Tetragonal Li2MnGeO5 from first principles

The starting structure is that of Li2TiSiO5 (P4/nmm), with Ti replaced by Mn, and Si replaced by Ge.

VASP relaxed the atoms and the lattice in PBE+U, with PBE PAW potentials (Li_sv, O, Mn_pv, Ge_d), a 520 eV cutoff, Gaussian smearing of 0.05 eV, U = 3.9 eV on Mn d and 4×4×5 k-points along the computed cell's own vectors. r2SCAN was run once at that geometry, with no U, from the same starting spins. The spins are collinear and spin–orbit coupling is left out, so no moment has an orbital part. An atom's moment is the part within a sphere round it, so the atoms' moments needn't add up to the cell's. In a test, such moments on V to Ni lay typically 0.2 to 0.4 μB from measured ordered moments. In a test, a search of spin orders like the one below ended with antiparallel spins for three in four known antiferromagnets, and with parallel ones for seven in eight ferromagnets.

Computing times, on virtual CPUs of a shared server
Method | k-points | Work | Runs | Total CPU time
PBE+U (VASP) | 4×4×5 | 1 cell of 18 atoms, relaxed | 5 | 37 min
r2SCAN (VASP) | 4×4×5 | 1 cell of 18 atoms, fixed geometry | 1 | 18 min
A total includes any relaxation, mostly from another method's geometry, and further runs for band edges, spin states, other properties or references, whose cells and meshes can differ.

A machine-learned potential finds that the relaxed structure, once disturbed, distorts and gains about 6 meV per atom or more. The PBE+U formation energy is against the pure elements, each relaxed by the same method but with no U on Mn. It includes the fitted corrections of Wang et al. (2021) that the Materials Project uses: −0.687 eV for each O and −1.668 eV for each Mn. In a test on known compounds, such values lay typically 0.05 eV per atom from measured enthalpies, and over 0.18 in one case of ten. It doesn't show whether the crystal is stable against other compounds.

Property | Method and value
Net spin moment of the 18-atom cell | PBE+U gives 0.00 μB, r2SCAN gives 0.00 μB
Formation energy | PBE+U gives −2.085 eV/atom
Volume | PBE+U gives 10.76 Å³ per atom

In PBE+U the state given has antiparallel spins that cancel, and a gap at the computed k-points. Its spins started with sizes of 5 μB on Mn. The crystal was first relaxed from a start with parallel spins, and one other pattern of signs was then tried at that geometry. That lay 6 meV per atom of Mn below the first state, so it was relaxed in its turn and is the one given. The first had parallel spins, with a net moment of 6.00 μB for this cell. So small a difference leaves the true order open. The relaxation kept the symmetry of the atoms and their starting spins. Any distortions of under 0.02 Å were then averaged out.

The crystal is tetragonal (P4/nmm). Its 18-atom cell in JSON:
{"lattice_angstrom": [[6.5461, 0.0, 0.0], [0.0, 6.5461, 0.0], [0.0, 0.0, 4.5214]], "species": ["Li", "Li", "Li", "Li", "O", "O", "O", "O", "O", "O", "O", "O", "O", "O", "Mn", "Mn", "Ge", "Ge"], "fractional": [[0.75, 0.25, 0.5], [0.25, 0.75, 0.5], [0.25, 0.25, 0.5], [0.75, 0.75, 0.5], [0.5, 0.0, 0.2512], [0.0, 0.5, 0.7488], [0.5, 0.285, 0.7622], [0.5, 0.715, 0.7622], [0.715, 0.5, 0.2378], [0.0, 0.785, 0.2378], [0.0, 0.215, 0.2378], [0.285, 0.5, 0.2378], [0.785, 0.0, 0.7622], [0.215, 0.0, 0.7622], [0.5, 0.0, 0.866], [0.0, 0.5, 0.134], [0.5, 0.5, 0.0], [0.0, 0.0, 0.0]]}

Spin moments in μB, in the same order of atoms:
PBE+U: 0.00 0.00 0.00 0.00 0.03 −0.03 −0.03 −0.03 0.03 0.03 0.03 0.03 −0.03 −0.03 2.97 −2.97 0.00 0.00
r2SCAN: 0.00 0.00 0.00 0.00 0.15 −0.15 −0.01 −0.01 0.01 0.01 0.01 0.01 −0.01 −0.01 2.71 −2.71 0.00 0.00